Relaxed structures: Mg4PbSiO8

Biaxial strain was applied to Mg4PbSiO8 in the (111) plane. Positive strain is tensile. The atoms and the rest of the lattice relaxed, so that the only stress is the imposed one.

Mg4PbSiO8 (F-43m), +1% biaxial strain in the (111) plane, relaxed in PBEsol (VASP):
{"group": "R3m", "cell": {"a": 6.033, "c": 14.524}, "sites": [["Mg", "3a", 0, 0, 0.6255], ["Mg", "9b", 0.1682, 0.3363, 0.4581], ["O", "3a", 0, 0, 0.3674], ["O", "3a", 0, 0, 0.8619], ["O", "9b", 0.0247, 0.5123, 0.8774], ["O", "9b", 0.0364, 0.5182, 0.3791], ["Pb", "3a", 0, 0, 0.0018], ["Si", "3a", 0, 0, 0.2498]]}

Mg4PbSiO8 (F-43m), +2% biaxial strain in the (111) plane, relaxed in PBEsol (VASP):
{"group": "R3m", "cell": {"a": 6.092, "c": 14.416}, "sites": [["Mg", "3a", 0, 0, 0.6253], ["Mg", "9b", 0.1687, 0.3374, 0.4581], ["O", "3a", 0, 0, 0.3681], ["O", "3a", 0, 0, 0.8623], ["O", "9b", 0.027, 0.5135, 0.877], ["O", "9b", 0.0366, 0.5183, 0.3786], ["Pb", "3a", 0, 0, 0.0037], ["Si", "3a", 0, 0, 0.2497]]}

Mg4PbSiO8 (F-43m), +3% biaxial strain in the (111) plane, relaxed in PBEsol (VASP):
{"group": "R3m", "cell": {"a": 6.152, "c": 14.308}, "sites": [["Mg", "3a", 0, 0, 0.6252], ["Mg", "9b", 0.1693, 0.3386, 0.4581], ["O", "3a", 0, 0, 0.369], ["O", "3a", 0, 0, 0.8626], ["O", "9b", 0.0294, 0.5147, 0.8765], ["O", "9b", 0.0368, 0.5184, 0.3782], ["Pb", "3a", 0, 0, 0.0055], ["Si", "3a", 0, 0, 0.2495]]}

Mg4PbSiO8 (F-43m), +3% biaxial strain in the (111) plane, other dimensions held, relaxed in PBEsol (VASP):
{"group": "R3m", "cell": {"a": 6.152, "c": 14.63}, "sites": [["Mg", "3a", 0, 0, 0.6261], ["Mg", "9b", 0.1693, 0.3386, 0.4578], ["O", "3a", 0, 0, 0.3671], ["O", "3a", 0, 0, 0.8623], ["O", "9b", 0.0287, 0.5143, 0.8774], ["O", "9b", 0.0356, 0.5178, 0.3787], ["Pb", "3a", 0, 0, 0.0029], ["Si", "3a", 0, 0, 0.2497]]}
